Mo2WSe3Te3 (Cm)

Mo2WSe3Te3 was derived from MoSeTe (R3m; itself made from MoSe2 by substitution) by replacing 33.3% of the Mo by W in an ordered pattern.

Our DFT code relaxed the cell in r2SCAN+D3(BJ), with our DFT code's soft PAW datasets, plane waves to 500 eV, Gaussian smearing of 0.02 eV. That geometry also served for the hybrid HSE06 (our DFT code). A copy was also relaxed with PBE+D3(BJ) (our DFT code) and the machine-learned potential PET-OMat-S+D3(BJ).

Computing times, on virtual CPUs of a shared Intel Xeon (Granite Rapids) server
Method | k-points | One run
r2SCAN+D3(BJ) (our DFT code) | 5×5×4 | 2.1 min on 2 CPUs
r2SCAN+D3(BJ) (VASP) | 5×5×4 | not given
PBE+D3(BJ) (our DFT code) | 5×5×4 | 2.6 min on 1 CPU
MS2 (VASP) | 5×5×4 | not given
HSE06 (our DFT code) | 3×3×2 | 2.6 min on 2 CPUs
PET-OMat-S+D3(BJ) | n/a | under 1 s on 1 CPU
One run is the wall time to compute the 9-atom cell from scratch, at fixed geometry with those k-points, plus any analysis of its bands, orbitals and charges, which differs between methods.

Spin-orbit coupling is left out of the properties listed below, though the crystal holds Te and W.

Property | r2SCAN+D3(BJ) | HSE06 | PBE+D3(BJ) | PET-OMat-S+D3(BJ)
Band gap (eV) | 0.89 | 1.22 | 0.65 | n/a
Formation energy (eV/atom) | −0.443 | n/a | −0.399 | −0.404
Volume per atom (Å³) | 22.82 | n/a | 21.84 | 21.84
Bulk modulus (GPa) | n/a | n/a | n/a | 51
Harmonic-mean hole mass (m_e) | 1.22 | n/a | 1.22 | n/a

In r2SCAN+D3(BJ) the gap is indirect.

At 0 K, PET-OMat-S+D3(BJ) finds no imaginary vibration in a supercell of 72 atoms.

The crystal is monoclinic (Cm). Its primitive cell in POSCAR format:
Mo2WSe3Te3
1.0
2.9625 0 5.1311
2.9625 0 -5.1311
-1.975 6.755 0
Se W Mo Te
3 1 2 3
Direct
0.7506 0.084 0.2497
0.0832 0.7492 0.2497
0.4158 0.4166 0.2497
0.0047 0.338 0.0141
0.3374 0.0041 0.0124
0.6708 0.6708 0.0124
0.2464 0.2461 0.7384
0.5792 0.9125 0.7384
0.9128 0.5797 0.7384